Relaxed structures: GdNi2P2

In GdNi2P2, every Ni atom was replaced by Cu or Pd. Each began in the structure of GdNi2P2, and the atoms and the lattice relaxed within its symmetry.

GdPd2P2 (I4/mmm), spin-polarized, relaxed in PBEsol (VASP):
{"group": "I4/mmm", "cell": {"a": 4.058, "c": 9.834}, "sites": [["Gd", "2a", 0, 0, 0], ["P", "4e", 0, 0, 0.3882], ["Pd", "4d", 0, 0.5, 0.25]]}

GdPd2P2 (I4/mmm), held on the lattice of GdNi2P2, spin-polarized, relaxed in PBEsol (VASP):
{"group": "I4/mmm", "cell": {"a": 3.849, "c": 9.321}, "sites": [["Gd", "2a", 0, 0, 0], ["P", "4e", 0, 0, 0.39], ["Pd", "4d", 0, 0.5, 0.25]]}
